Crystal record: BiAl2BO6 (C2)

BiAl2BO6 was derived from BiB3O6 (C2) by replacing 66.7% of the B by Al in an ordered pattern.

How was it computed?
The geometry is from PBEsol (VASP, 520 eV cutoff) under symmetry constraints. Values from the machine-learned potential SevenNet-0 follow a separate relaxation.

Computing times, on virtual CPUs of a shared Intel Xeon server
Method | k-points | One run
PBEsol (VASP) | 6×6×4 | 2.5 min on 1 CPU
SevenNet-0 | n/a | under 1 s on 1 CPU
One run is the wall time to compute the 10-atom cell from scratch, at fixed geometry with those k-points, plus any analysis of its bands, orbitals and charges, which differs between methods.

The cell's proportions changed by 35% as it relaxed. Spin-orbit coupling is left out of the properties listed below, though the crystal holds Bi.

Where are the atoms?
data_BiAl2BO6
_symmetry_space_group_name_H-M 'C2'
_symmetry_Int_Tables_number 5
_cell_length_a 7.887
_cell_length_b 4.387
_cell_length_c 7.117
_cell_angle_alpha 90
_cell_angle_beta 103.41
_cell_angle_gamma 90
loop_
_atom_site_label
_atom_site_fract_x
_atom_site_fract_y
_atom_site_fract_z
B1 0 0.6821 0.5
Al1 0.2107 0.1442 0.6466
O1 0.149 0.4756 0.4925
O2 0.1965 0.6917 0.1115
O3 0.4585 0.3865 0.3319
Bi1 0 0.0067 0

Al has 4 O at 1.72 to 1.82 Å; B has 4 O at 1.47 to 1.49 Å.

What is known of its stability?
At 0 K, PBEsol finds no imaginary vibration at the zone centre, though SevenNet-0 finds it unstable, with imaginary vibration in a supercell of 80 atoms (down to 28i cm⁻¹).

What does the calculation predict?
Property | Method and value
Band gap (eV) | PBEsol gives 3.52
Formation energy (eV/atom) | PBEsol gives −2.410, SevenNet-0 gives −2.382
Volume per atom (Å³) | PBEsol gives 11.98, SevenNet-0 gives 12.21
Mean static permittivity | PBEsol gives 16.4
Bulk modulus (GPa) | PBEsol gives 92, SevenNet-0 gives 82
Harmonic-mean electron mass (m_e) | PBEsol gives 0.843
Mean electronic permittivity | PBEsol gives 3.76
Shear modulus (GPa) | PBEsol gives 44, SevenNet-0 gives 37

In PBEsol the gap is indirect; the valence edge is mainly O p.